Relaxed structures: BiRuO3

In BiRuO3, every Ru atom was replaced by Sc, Ti or Fe. Each began in the structure of BiRuO3, and the atoms and the lattice relaxed within its symmetry.

BiFeO3 (Pm-3m), spin-polarized, unstable to distortion according to a learned potential, relaxed in PBEsol (VASP):
{"group": "Pm-3m", "cell": {"a": 3.802}, "sites": [["Bi", "1a", 0, 0, 0], ["Fe", "1b", 0.5, 0.5, 0.5], ["O", "3c", 0, 0.5, 0.5]]}
